Relaxed structures: BiVO4

In BiVO4, one V atom in 4 was replaced by Ge, Ru or Ir. All runs used one cell of 24 atoms, in which the atoms and the lattice relaxed.

BiVO4 (I41/a), relaxed in r2SCAN+D3(BJ) (our DFT code):
{"group": "I4_1/a", "origin": 2, "cell": {"a": 5.108, "c": 11.569}, "sites": [["Bi", "4a", 0, 0.25, 0.125], ["O", "16f", 0.1397, 0.499, 0.7041], ["V", "4b", 0, 0.25, 0.625]]}

Ge substituting for V in BiVO4 (I41/a), 1 in 4, relaxed in r2SCAN (our DFT code):
24
Lattice="0.0108 -5.7657 3.6053 0.0108 5.7657 3.6053 -7.2277 0 0.0099" pbc="T T T"
O -2.346 0.544 0.462
O -6.683 0.544 1.353
O -1.27 -3.403 2.321
O -4.897 2.351 2.332
O -4.103 -0.537 2.37
Bi -6.257 -4.301 2.711
V -6.318 1.455 2.739
Bi -2.762 1.464 2.709
O -4.122 -3.415 3.088
O -1.239 -0.52 3.116
O -0.521 2.363 3.089
O -3.048 3.369 4.118
O -6.682 -2.356 4.16
O -5.913 0.535 4.164
Bi -4.504 -1.386 4.513
V -0.89 -1.449 4.508
Ge -4.504 4.301 4.513
Bi -0.89 4.26 4.508
O -2.326 -2.356 4.865
O -3.095 0.535 4.862
O -5.96 3.369 4.908
O -0.541 -0.52 5.9
V -2.689 1.455 6.287
O -4.905 -0.537 6.656

Ge substituting for V in BiVO4 (I41/a), 1 in 4, relaxed in PBEsol (our DFT code):
24
Lattice="0.0092 -5.7413 3.5999 0.0092 5.7413 3.5999 -7.2113 0 0.013" pbc="T T T"
O -2.337 0.533 0.477
O -6.673 0.533 1.339
O -1.266 -3.393 2.319
O -4.89 2.348 2.335
O -4.103 -0.512 2.375
Bi -6.254 -4.297 2.715
V -6.305 1.442 2.737
Bi -2.746 1.444 2.701
O -4.11 -3.394 3.081
O -1.242 -0.509 3.098
O -0.523 2.349 3.084
O -3.031 3.355 4.113
O -6.678 -2.35 4.158
O -5.911 0.523 4.164
Bi -4.496 -1.391 4.508
V -0.89 -1.435 4.502
Ge -4.496 4.292 4.508
Bi -0.89 4.258 4.502
O -2.313 -2.35 4.858
O -3.081 0.523 4.852
O -5.96 3.355 4.903
O -0.538 -0.509 5.905
V -2.686 1.442 6.279
O -4.888 -0.512 6.641

Ge substituting for V in BiVO4 (I41/a), 1 in 4, relaxed in vdW-DF3-opt1 (Quantum ESPRESSO):
24
Lattice="0.0063 -5.7529 3.6027 0.0063 5.7529 3.6027 -7.2215 0 0.0189" pbc="T T T"
O -2.333 0.534 0.483
O -6.691 0.534 1.342
O -1.268 -3.397 2.326
O -4.902 2.352 2.334
O -4.116 -0.518 2.371
Bi -6.264 -4.308 2.723
V -6.319 1.446 2.741
Bi -2.753 1.445 2.705
O -4.116 -3.401 3.094
O -1.248 -0.507 3.102
O -0.528 2.356 3.083
O -3.05 3.362 4.129
O -6.691 -2.355 4.167
O -5.924 0.523 4.167
Bi -4.506 -1.398 4.515
V -0.895 -1.438 4.506
Ge -4.506 4.298 4.515
Bi -0.895 4.272 4.506
O -2.32 -2.355 4.863
O -3.087 0.523 4.864
O -5.962 3.362 4.902
O -0.542 -0.507 5.91
V -2.692 1.446 6.289
O -4.896 -0.518 6.66

Ge substituting for V in BiVO4 (I41/a), 1 in 4, relaxed in r2SCAN+D3(BJ) (our DFT code):
24
Lattice="0.0106 -5.738 3.596 0.0106 5.738 3.596 -7.2049 0 0.0101" pbc="T T T"
O -2.337 0.535 0.47
O -6.664 0.535 1.341
O -1.265 -3.385 2.319
O -4.882 2.343 2.327
O -4.095 -0.525 2.365
Bi -6.241 -4.288 2.706
V -6.299 1.444 2.73
Bi -2.75 1.45 2.7
O -4.108 -3.395 3.08
O -1.235 -0.51 3.102
O -0.52 2.353 3.078
O -3.036 3.353 4.108
O -6.663 -2.347 4.15
O -5.899 0.526 4.155
Bi -4.49 -1.384 4.501
V -0.887 -1.438 4.496
Bi -0.887 4.246 4.496
Ge -4.49 4.285 4.501
O -3.081 0.526 4.848
O -2.316 -2.347 4.852
O -5.944 3.353 4.894
O -0.539 -0.51 5.891
V -2.68 1.444 6.272
O -4.885 -0.525 6.638

Ru substituting for V in BiVO4 (I41/a), 1 in 4, spin-polarized, relaxed in r2SCAN (our DFT code):
24
Lattice="0.1665 -5.7268 3.7603 0.1665 5.7268 3.7603 -7.1235 0 -0.2991" pbc="T T T"
O -2.711 0.351 0.301
Ru -4.411 -1.047 0.753
O -6.11 0.351 1.206
O -4.678 2.336 2.249
O -1.204 -3.379 2.351
O -3.813 -0.61 2.44
V -6.041 1.367 2.607
Bi -2.573 1.57 2.83
O -3.976 -3.391 3.018
O -0.989 -0.504 3.244
O -0.327 2.348 3.215
O -6.404 -2.385 4.046
O -5.622 0.583 4.068
O -2.849 3.411 4.144
Bi -4.244 -1.501 4.513
V -0.682 -1.403 4.663
Bi -0.682 4.197 4.663
O -5.639 3.411 4.883
O -2.084 -2.385 4.981
O -2.866 0.583 4.959
O -0.376 -0.504 6.082
Bi -5.915 1.57 6.197
V -2.447 1.367 6.42
O -4.675 -0.61 6.587

Ru substituting for V in BiVO4 (I41/a), 1 in 4, spin-polarized, relaxed in PBEsol (our DFT code):
24
Lattice="0.1494 -5.6906 3.7471 0.1494 5.6906 3.7471 -7.0973 0 -0.2668" pbc="T T T"
O -2.698 0.337 0.351
Ru -4.398 -1.031 0.77
O -6.099 0.337 1.189
O -4.683 2.314 2.267
O -1.214 -3.363 2.363
O -3.814 -0.591 2.464
V -6.042 1.341 2.619
Bi -2.578 1.519 2.829
O -3.965 -3.377 3.021
O -1.001 -0.469 3.211
O -0.337 2.328 3.191
O -6.414 -2.355 4.065
O -5.628 0.557 4.09
O -2.867 3.403 4.152
Bi -4.249 -1.498 4.517
V -0.7 -1.368 4.651
Bi -0.7 4.203 4.651
O -2.87 0.557 4.945
O -5.631 3.403 4.883
O -2.084 -2.355 4.97
O -0.4 -0.469 6.09
Bi -5.92 1.519 6.205
V -2.456 1.341 6.415
O -4.684 -0.591 6.571

Ru substituting for V in BiVO4 (I41/a), 1 in 4, spin-polarized, relaxed in r2SCAN+D3(BJ) (our DFT code):
24
Lattice="0.1606 -5.6969 3.7484 0.1606 5.6969 3.7484 -7.1015 0 -0.2878" pbc="T T T"
O -2.695 0.349 0.32
Ru -4.398 -1.044 0.757
O -6.101 0.349 1.195
O -4.668 2.319 2.251
O -1.205 -3.356 2.351
O -3.805 -0.605 2.446
V -6.032 1.355 2.607
Bi -2.566 1.544 2.82
O -3.968 -3.377 3.011
O -0.984 -0.485 3.225
O -0.33 2.341 3.199
O -6.395 -2.368 4.05
O -5.618 0.57 4.069
O -2.846 3.392 4.137
Bi -4.238 -1.495 4.506
V -0.687 -1.384 4.649
Bi -0.687 4.191 4.649
O -2.858 0.57 4.942
O -5.63 3.392 4.874
O -2.08 -2.368 4.961
O -0.39 -0.485 6.074
Bi -5.909 1.544 6.191
V -2.444 1.355 6.405
O -4.67 -0.605 6.566

Ir substituting for V in BiVO4 (I41/a), 1 in 4, spin-polarized, relaxed in r2SCAN (our DFT code) (doubtful):
24
Lattice="-0.1989 -5.7643 3.576 -0.1989 5.7643 3.576 -7.6216 0 0.4294" pbc="T T T"
O -2.526 0.652 0.582
O -7.101 0.652 1.743
O -6.513 -2.133 1.908
O -1.506 -3.482 2.249
O -4.408 -0.557 2.569
O -4.326 -3.24 2.692
Bi -3 1.171 2.742
O -1.513 -0.451 3.069
V -6.89 1.496 3.207
O -0.697 2.283 3.223
O -5.499 2.524 3.208
O -3.312 3.631 3.993
V -1.201 -1.429 4.524
O -6.501 0.397 4.528
Bi -1.201 4.289 4.524
O -7.457 -2.349 4.665
Bi -5.012 -1.275 4.738
Ir -5.012 3.879 4.738
O -2.567 -2.349 4.812
O -3.524 0.397 4.949
O -0.89 -0.451 5.978
V -3.134 1.496 6.269
Bi -7.025 1.171 6.735
O -5.617 -0.557 6.908

Ir substituting for V in BiVO4 (I41/a), 1 in 4, spin-polarized, relaxed in PBEsol (our DFT code) (doubtful):
24
Lattice="-0.1737 -5.7004 3.5695 -0.1737 5.7004 3.5695 -7.5232 0 0.3804" pbc="T T T"
O -2.496 0.625 0.557
O -6.995 0.625 1.703
O -6.456 -2.195 1.831
O -1.412 -3.442 2.267
O -4.379 -0.546 2.525
O -4.278 -3.183 2.685
Bi -2.946 1.252 2.733
O -1.473 -0.463 3.064
O -5.387 2.517 3.145
V -6.79 1.486 3.151
O -0.73 2.258 3.183
O -3.209 3.505 3.998
V -1.158 -1.425 4.509
O -6.407 0.421 4.491
Bi -1.158 4.257 4.509
O -7.295 -2.348 4.602
Bi -4.919 -1.291 4.7
Ir -4.919 3.846 4.7
O -2.543 -2.348 4.798
O -3.432 0.421 4.908
O -0.842 -0.463 5.955
V -3.048 1.486 6.248
Bi -6.892 1.252 6.666
O -5.459 -0.546 6.874

Ir substituting for V in BiVO4 (I41/a), 1 in 4, spin-polarized, relaxed in r2SCAN+D3(BJ) (our DFT code):
24
Lattice="-0.1901 -5.7195 3.5641 -0.1901 5.7195 3.5641 -7.5788 0 0.4116" pbc="T T T"
O -2.506 0.634 0.582
O -7.063 0.634 1.715
O -6.483 -2.137 1.887
O -1.48 -3.447 2.25
O -4.387 -0.549 2.551
O -4.312 -3.218 2.693
Bi -2.981 1.199 2.739
O -1.494 -0.446 3.065
V -6.849 1.483 3.173
O -0.7 2.272 3.199
O -5.447 2.501 3.167
O -3.275 3.583 3.974
V -1.185 -1.426 4.507
O -6.461 0.397 4.498
Bi -1.185 4.282 4.507
O -7.39 -2.345 4.636
Bi -4.974 -1.285 4.712
Ir -4.974 3.849 4.712
O -2.559 -2.345 4.789
O -3.488 0.397 4.926
O -0.876 -0.446 5.949
V -3.1 1.483 6.252
Bi -6.968 1.199 6.686
O -5.562 -0.549 6.874

Ir substituting for V in BiVO4 (I41/a), 1 in 4, spin-polarized, relaxed in HSE06 (our DFT code):
24
Lattice="-0.2153 -5.8422 3.5714 -0.2153 5.8422 3.5714 -7.6753 0 0.4607" pbc="T T T"
O -7.126 0.708 1.796
O -6.537 -2.105 1.922
O -4.432 -0.576 2.583
O -4.346 -3.276 2.665
Bi -3.028 1.082 2.722
O -1.547 -0.466 3.049
V -6.928 1.525 3.259
O -0.667 2.295 3.253
O -5.571 2.567 3.268
O -3.38 3.737 4.011
O -2.791 -5.134 4.137
V -1.228 -1.428 4.522
O -6.541 0.394 4.546
Bi -1.228 4.254 4.522
O -7.571 -2.337 4.679
O -2.561 -2.337 4.825
Bi -5.066 -1.248 4.752
Ir -5.066 3.931 4.752
O -3.591 0.394 4.959
O -1.79 2.295 5.791
O -0.91 -0.466 5.995
V -3.204 1.525 6.246
Bi -7.104 1.082 6.782
O -5.701 -0.576 6.921
